Relaxed structures: Ge3Si5

In Ge3Si5, one Si atom in 20 (site 5 of 5) was replaced by B, P or In. All runs used one cell of 32 atoms, in which the atoms and the lattice relaxed.

Ge3Si5 (P1), relaxed in PBEsol (GPAW):
32
Lattice="6.323 -1.9531 6.3431 7.0966 5.8584 -0.0079 -0.7743 7.8117 6.3511" pbc="T T T"
Ge 6.165 5.858 0.798
Si 5.932 3.905 2.207
Si 5.932 7.811 2.207
Si 3.566 0 2.641
Si 3.566 3.906 2.641
Si 2.796 1.953 3.698
Si 2.796 5.859 3.698
Ge 7.457 3.906 4.095
Ge 7.457 7.811 4.095
Ge 7.242 1.953 5.574
Ge 7.242 5.859 5.574
Ge 7.241 9.764 5.574
Si 3.309 1.953 5.967
Si 10.406 3.905 5.959
Si 3.309 5.859 5.967
Si 3.309 9.765 5.967
Si 9.339 1.953 6.719
Si 9.339 5.859 6.719
Si 2.242 7.812 6.727
Si 9.339 9.765 6.72
Ge 5.391 1.952 7.149
Ge 5.391 5.858 7.149
Ge 5.391 9.764 7.149
Si 5.158 3.905 8.558
Si 5.158 7.811 8.558
Si 9.889 5.858 8.984
Si 9.889 9.764 8.984
Si 9.118 7.811 10.041
Si 9.118 11.717 10.041
Ge 6.683 3.906 10.446
Ge 6.683 7.812 10.446
Ge 6.468 5.859 11.925

B substituting for Si (site 5 of 5) in Ge3Si5 (P1), 1 in 20, relaxed in PBEsol (GPAW):
32
Lattice="6.3218 -1.9154 6.2797 7.0921 5.7402 -0.0065 -0.775 7.6571 6.2873" pbc="T T T"
Ge 6.135 5.746 0.753
Si 5.923 3.823 2.189
Si 5.928 7.657 2.205
B 3.568 0 2.6
Si 3.574 3.765 2.633
Si 2.899 1.689 3.521
Si 2.778 5.719 3.665
Ge 7.532 3.87 3.992
Ge 7.552 7.621 3.988
Ge 7.27 1.94 5.525
Ge 7.23 5.754 5.568
Ge 7.253 9.514 5.551
Si 3.347 1.89 5.816
Si 10.427 3.849 5.794
Si 3.29 5.768 5.926
Si 3.282 9.54 5.904
Si 9.36 1.94 6.643
Si 9.353 9.534 6.65
Si 9.341 5.739 6.656
Si 2.278 7.659 6.909
Ge 5.392 1.927 7.048
Ge 5.355 5.776 7.101
Ge 5.362 9.518 7.074
Si 5.132 3.833 8.512
Si 4.862 7.651 8.566
Si 9.891 5.749 8.911
Si 9.867 9.623 8.921
Si 9.197 11.71 9.792
Si 9.028 7.673 9.927
Ge 6.585 7.638 10.319
Ge 6.682 3.838 10.371
Ge 6.549 5.757 11.937

P substituting for Si (site 5 of 5) in Ge3Si5 (P1), 1 in 20, relaxed in PBEsol (GPAW):
32
Lattice="6.3441 -1.9673 6.299 7.074 5.9145 0.0429 -0.7364 7.898 6.2753" pbc="T T T"
Ge 6.133 5.925 0.851
Si 5.926 3.946 2.212
Si 5.919 7.898 2.218
P 3.569 0.004 2.617
Si 3.573 3.955 2.626
Si 2.815 1.967 3.638
Si 2.807 5.92 3.682
Ge 7.454 3.982 4.082
Ge 7.452 7.873 4.083
Ge 7.278 2.004 5.54
Ge 7.26 5.931 5.57
Ge 7.27 9.834 5.558
Si 3.356 1.947 5.903
Si 10.426 3.985 5.934
Si 3.318 5.902 5.95
Si 3.311 9.886 5.944
Si 9.379 2.015 6.661
Si 9.361 5.923 6.695
Si 2.306 7.896 6.659
Si 9.371 9.826 6.679
Ge 5.424 1.991 7.1
Ge 5.39 5.907 7.122
Ge 5.394 9.87 7.107
Si 5.195 3.942 8.508
Si 5.181 7.891 8.488
Si 9.911 9.858 8.94
Si 9.906 5.927 8.953
Si 9.155 11.853 9.946
Si 9.121 7.893 9.975
Ge 6.726 3.948 10.385
Ge 6.691 7.905 10.399
Ge 6.527 5.92 11.848

In substituting for Si (site 5 of 5) in Ge3Si5 (P1), 1 in 20, relaxed in PBEsol (GPAW):
32
Lattice="6.3241 -1.9664 6.3554 7.1164 5.9149 -0.0213 -0.7935 7.8932 6.3912" pbc="T T T"
Ge 6.192 5.91 0.782
Si 5.932 3.949 2.212
Si 5.938 7.881 2.205
Si 3.558 3.989 2.675
In 3.626 0.003 2.76
Si 2.784 5.941 3.698
Si 2.715 2.107 3.76
Ge 7.437 3.895 4.11
Ge 7.42 7.931 4.129
Ge 7.257 5.897 5.538
Ge 7.221 1.943 5.588
Ge 7.227 9.914 5.585
Si 3.253 2.009 6.023
Si 10.389 3.921 6.007
Si 3.307 5.924 5.987
Si 3.315 9.863 6.02
Si 9.341 5.918 6.724
Si 2.212 7.883 6.659
Si 9.324 1.949 6.755
Si 9.325 9.893 6.762
Ge 5.423 5.925 7.141
Ge 5.359 1.964 7.173
Ge 5.406 9.892 7.188
Si 5.328 7.9 8.528
Si 5.156 3.955 8.553
Si 9.901 5.917 9.01
Si 9.91 9.831 9.035
Si 9.178 7.872 10.083
Si 9.054 11.696 10.132
Ge 6.67 3.958 10.439
Ge 6.748 7.908 10.45
Ge 6.442 5.932 11.893
